Ge3SnPb4 (Cm)

This crystal was modelled from Ge3Si5 (Fmm2; itself made from Si by substitution) by replacing Si by Sn, then replacing 80% of the Sn by Pb in an ordered pattern.

The geometry is from r2SCAN (VASP, 500 eV cutoff) under symmetry constraints. Values from PBEsol (GPAW) and the machine-learned potential SevenNet-l3i5 follow a separate relaxation.

Computing times, on virtual CPUs of a shared AMD EPYC server
Method | k-points | One run
r2SCAN (VASP) | 6×6×6 | not given
PBEsol (GPAW) | 6×6×6 | 3.3 min on 8 CPUs
SevenNet-l3i5 | n/a | under 1 s on 1 CPU
One run is the wall time to compute the 8-atom cell from scratch, at fixed geometry with those k-points, plus any analysis of its bands, orbitals and charges, which differs between methods.

The density of states is a broadened average over interpolated bands, and can be 20% or more from the value at the Fermi level itself.

The crystal is monoclinic (Cm). Its primitive cell in POSCAR format:
Ge3SnPb4
1.0
-0.0102 4.502 6.4978
4.5517 0 6.4905
4.5619 4.502 -0.0072
Pb Sn Ge
4 1 3
Direct
0.1422 0.1292 0.3671
0.723 0.2641 0.277
0.6329 0.6385 0.8578
0.8705 0.8663 0.1295
0.2598 0.7245 0.7402
0.3579 0.3686 0.6421
0.0239 0.4874 0.5101
0.4899 0.0215 0.9761

Property | Method and value
Formation energy (eV/atom) | r2SCAN gives 0.197, PBEsol gives 0.238, SevenNet-l3i5 gives 0.182
Volume per atom (Å³) | r2SCAN gives 33.36, PBEsol gives 32.76, SevenNet-l3i5 gives 34.98
Bulk modulus (GPa) | SevenNet-l3i5 gives 37
Density of states within 0.4 eV of E_F (states/eV per atom) | r2SCAN gives 0.20, PBEsol gives 0.23

It has no band gap in r2SCAN, and the states at the Fermi level are mainly Pb p and Ge p.

At 0 K, SevenNet-l3i5 finds no imaginary vibration in a supercell of 64 atoms. In r2SCAN it is unstable against its elements.